Crystal record: ZrW3C4 (R-3m)

This crystal was derived from ZrNb3C4 (R-3m) by replacing Nb by W.

How was it computed?
Structure relaxed by PBEsol in a DFT program. Relaxed separately: the machine-learned potential SevenNet-l3i5.

Computing times, on virtual CPUs of a shared Intel Xeon (Granite Rapids) server
Method | k-points | One run
PBEsol | 13×13×13 | 2.8 min on 1 CPU
r2SCAN | 13×13×13 | 2.6 min on 1 CPU
SevenNet-l3i5 | n/a | under 1 s on 1 CPU
One run is the wall time to compute the 8-atom cell from scratch, at fixed geometry with those k-points, plus any analysis of its bands, orbitals and charges, which differs between methods.

A machine-learned potential finds that this structure, once disturbed, distorts and gains at least 14 meV per atom. The density of states is a broadened average over interpolated bands, and can be 20% or more from the value at the Fermi level itself. The formation energy's elemental references include diamond-cubic C.

What does the calculation predict?
Property | PBEsol | SevenNet-l3i5
Formation energy (eV/atom) | −0.137 | −0.114
Volume per atom (Å³) | 10.75 | 11.07
Bulk modulus (GPa) | 348 | 305
Density of states at E_F (states/eV per atom) | 0.41 | n/a
Shear modulus (GPa) | 188 | 61
Debye temperature from elasticity (K) | 563 | 329
Highest phonon at Γ (cm⁻¹) | 680 | 597

It has no band gap in PBEsol, and the states at the Fermi level are mainly W d and C p.

What is known of its stability?
At 0 K, PBEsol finds it unstable, with imaginary vibration at the zone centre (down to 46i cm⁻¹).

Where are the atoms?
The crystal is trigonal (R-3m). Its primitive cell in extended XYZ format, in Å:
8
Lattice="-3.122 0 0 -1.561 2.7037 0 0 1.8025 -10.1872" pbc="T T T"
C -3.122 3.605 -8.769
C -3.122 1.802 -6.31
C -1.561 0.901 -1.419
C -1.561 2.704 -3.877
Zr 0 0 0
W -3.122 1.802 -2.618
W -1.561 0.901 -5.094
W -1.561 2.704 -7.569